Relaxed structures: Rb2BaThSe4

In Rb2BaThSe4, every Se atom was replaced by S or Te. Each began in the structure of Rb2BaThSe4, and the atoms and the lattice relaxed within its symmetry.

Rb2BaThSe4 (P2/m), relaxed in r2SCAN+D3(BJ)-ATM+SOC:
{"group": "P2/m", "cell": {"a": 7.966, "b": 4.497, "c": 8.292, "beta": 108.09}, "sites": [["Ba", "1f", 0, 0.5, 0.5], ["Rb", "1a", 0, 0, 0], ["Rb", "1e", 0.5, 0.5, 0], ["Se", "2m", 0.2698, 0, 0.7086], ["Se", "2n", 0.2894, 0.5, 0.2969], ["Th", "1g", 0.5, 0, 0.5]]}

Rb2BaThS4 (P2/m), relaxed in PBEsol:
{"group": "P2/m", "cell": {"a": 7.653, "b": 4.318, "c": 7.943, "beta": 108.38}, "sites": [["Ba", "1f", 0, 0.5, 0.5], ["Rb", "1a", 0, 0, 0], ["Rb", "1e", 0.5, 0.5, 0], ["S", "2m", 0.2702, 0, 0.7034], ["S", "2n", 0.2923, 0.5, 0.3022], ["Th", "1g", 0.5, 0, 0.5]]}

Rb2BaThS4 (P2/m), relaxed in r2SCAN+D3(BJ)-ATM+SOC:
{"group": "P2/m", "cell": {"a": 7.711, "b": 4.346, "c": 8.003, "beta": 108.27}, "sites": [["Ba", "1f", 0, 0.5, 0.5], ["Rb", "1a", 0, 0, 0], ["Rb", "1e", 0.5, 0.5, 0], ["S", "2m", 0.271, 0, 0.7044], ["S", "2n", 0.2916, 0.5, 0.3005], ["Th", "1g", 0.5, 0, 0.5]]}

Rb2BaThTe4 (P2/m), relaxed in PBEsol:
{"group": "P2/m", "cell": {"a": 8.368, "b": 4.732, "c": 8.779, "beta": 107.85}, "sites": [["Ba", "1f", 0, 0.5, 0.5], ["Rb", "1a", 0, 0, 0], ["Rb", "1e", 0.5, 0.5, 0], ["Te", "2m", 0.2676, 0, 0.7133], ["Te", "2n", 0.2878, 0.5, 0.2943], ["Th", "1g", 0.5, 0, 0.5]]}

Rb2BaThTe4 (P2/m), relaxed in r2SCAN+D3(BJ)-ATM+SOC:
{"group": "P2/m", "cell": {"a": 8.446, "b": 4.776, "c": 8.838, "beta": 107.83}, "sites": [["Ba", "1f", 0, 0.5, 0.5], ["Rb", "1a", 0, 0, 0], ["Rb", "1e", 0.5, 0.5, 0], ["Te", "2m", 0.268, 0, 0.7146], ["Te", "2n", 0.2865, 0.5, 0.2923], ["Th", "1g", 0.5, 0, 0.5]]}

Rb2BaThS4 (P2/m), held on the lattice of Rb2BaThSe4, relaxed in r2SCAN:
{"group": "P2/m", "cell": {"a": 8.007, "b": 4.521, "c": 8.351, "beta": 108.12}, "sites": [["Ba", "1f", 0, 0.5, 0.5], ["Rb", "1a", 0, 0, 0], ["Rb", "1e", 0.5, 0.5, 0], ["S", "2m", 0.2713, 0, 0.6925], ["S", "2n", 0.299, 0.5, 0.3108], ["Th", "1g", 0.5, 0, 0.5]]}

Rb2BaThS4 (P2/m), held on the lattice of Rb2BaThSe4, relaxed in PBEsol:
{"group": "P2/m", "cell": {"a": 7.906, "b": 4.466, "c": 8.239, "beta": 108.17}, "sites": [["Ba", "1f", 0, 0.5, 0.5], ["Rb", "1a", 0, 0, 0], ["Rb", "1e", 0.5, 0.5, 0], ["S", "2m", 0.2699, 0, 0.6928], ["S", "2n", 0.2993, 0.5, 0.3119], ["Th", "1g", 0.5, 0, 0.5]]}

Rb2BaThS4 (P2/m), held on the lattice of Rb2BaThSe4, relaxed in r2SCAN+D3(BJ)-ATM+SOC:
{"group": "P2/m", "cell": {"a": 7.966, "b": 4.497, "c": 8.293, "beta": 108.09}, "sites": [["Ba", "1f", 0, 0.5, 0.5], ["Rb", "1a", 0, 0, 0], ["Rb", "1e", 0.5, 0.5, 0], ["S", "2m", 0.2711, 0, 0.6943], ["S", "2n", 0.2982, 0.5, 0.3095], ["Th", "1g", 0.5, 0, 0.5]]}
